Relaxed structures: Pb5Sn2Se7

In Pb5Sn2Se7, one Sn atom in 4 was replaced by In, Sb or Bi. All runs used one cell of 28 atoms, in which the atoms and the lattice relaxed.

Pb5Sn2Se7 (P-1), relaxed in PBEsol:
{"group": "P-1", "cell": {"a": 6.053, "b": 7.407, "c": 9.575, "alpha": 97.42, "beta": 90.02, "gamma": 114.1}, "sites": [["Pb", "1d", 0.5, 0, 0], ["Pb", "2i", 0.0702, 0.1385, 0.7123], ["Pb", "2i", 0.2154, 0.4332, 0.1421], ["Se", "1a", 0, 0, 0], ["Se", "2i", 0.1472, 0.2942, 0.4297], ["Se", "2i", 0.2872, 0.5726, 0.8511], ["Se", "2i", 0.43, 0.8627, 0.2921], ["Sn", "2i", 0.3565, 0.7131, 0.5709]]}

In substituting for Sn in Pb5Sn2Se7 (P-1), 1 in 4, relaxed in PBEsol:
28
Lattice="-6.7668 3.0386 0.0066 6.7381 9.0514 0.0199 -5.4006 -3.0304 -9.4901" pbc="T T T"
Pb -5.425 -0.011 -9.468
Pb -9.438 0.003 -8.128
Se -2.72 -0.009 -8.067
Pb -2.665 3.01 -8.147
Se -2.725 6.036 -8.057
Se -6.743 0.004 -6.702
Pb -6.746 3.016 -6.749
Se -6.744 6.048 -6.695
Pb 0.025 6.023 -6.741
Sn -4.062 -0.004 -5.415
Se -3.997 3.026 -5.403
Sn -4.069 6.049 -5.395
Se -4.002 9.073 -5.381
Se -1.404 -0.03 -4.076
Sn -1.374 3.016 -4.064
Se -1.413 6.046 -4.059
In -1.379 9.058 -4.053
Se 1.31 3.022 -2.759
Se 1.281 9.065 -2.753
Pb -5.439 3.027 -2.727
Pb 1.322 6.039 -2.715
Se -2.69 3.023 -1.401
Se -2.691 9.067 -1.404
Pb -2.751 6.056 -1.34
Pb 3.984 9.062 -1.333
Se -0.008 6.042 0.009
Se 6.731 9.048 0.017
Pb -0.025 9.065 0.015

Sb substituting for Sn in Pb5Sn2Se7 (P-1), 1 in 4, relaxed in PBEsol:
28
Lattice="-6.7704 3.0487 0.0187 6.7377 9.0734 0.05 -5.3994 -3.0697 -9.4977" pbc="T T T"
Se -5.406 2.983 -9.456
Pb -5.414 6.015 -9.432
Pb -9.447 -0.016 -8.148
Se -2.725 -0.028 -8.077
Pb -2.68 2.99 -8.116
Se -2.71 6.029 -8.021
Pb -6.744 3.015 -6.745
Se -6.747 6.029 -6.667
Pb 0.01 6.014 -6.723
Se -6.784 -0.036 -6.648
Sn -4.043 -0.022 -5.42
Se -3.995 3.02 -5.409
Sn -4.063 6.022 -5.378
Se -3.959 9.077 -5.32
Se -1.405 -0.054 -4.071
Sn -1.367 3.01 -4.055
Se -1.411 6.095 -4.039
Sb -1.386 9.07 -4.024
Pb -5.438 3.038 -2.715
Se 1.3 3.011 -2.718
Pb 1.311 6.038 -2.687
Se 1.22 9.075 -2.745
Se -2.7 3.039 -1.396
Se -2.669 9.104 -1.422
Pb -2.75 6.053 -1.307
Pb 4.006 9.077 -1.298
Pb -0.01 3.03 0.011
Se 6.71 9.069 0.036

Bi substituting for Sn in Pb5Sn2Se7 (P-1), 1 in 4, relaxed in PBEsol:
28
Lattice="-6.7854 3.0547 0.0205 6.7501 9.0854 0.0531 -5.4094 -3.077 -9.5154" pbc="T T T"
Se -5.422 2.986 -9.475
Pb -5.429 6.021 -9.439
Pb -9.462 -0.014 -8.158
Se -2.727 -0.034 -8.095
Pb -2.7 2.992 -8.105
Se -2.728 6.034 -8.039
Pb -6.757 3.02 -6.758
Se -6.773 -0.035 -6.708
Se -6.764 6.038 -6.683
Pb -0.008 6.016 -6.745
Sn -4.052 -0.018 -5.429
Se -4.013 3.018 -5.409
Sn -4.084 6.033 -5.391
Se -4.016 9.086 -5.352
Se -1.408 -0.024 -4.079
Sn -1.37 3.013 -4.054
Se -1.415 6.066 -4.047
Bi -1.387 9.082 -4.023
Pb -5.44 3.045 -2.709
Se 1.307 3.014 -2.737
Pb 1.313 6.043 -2.687
Se 1.267 9.087 -2.729
Se -2.703 3.041 -1.399
Se -2.7 9.114 -1.376
Pb -2.756 6.061 -1.299
Pb 4.032 9.095 -1.278
Pb 0.006 3.037 -0.004
Se 6.733 9.081 0.039
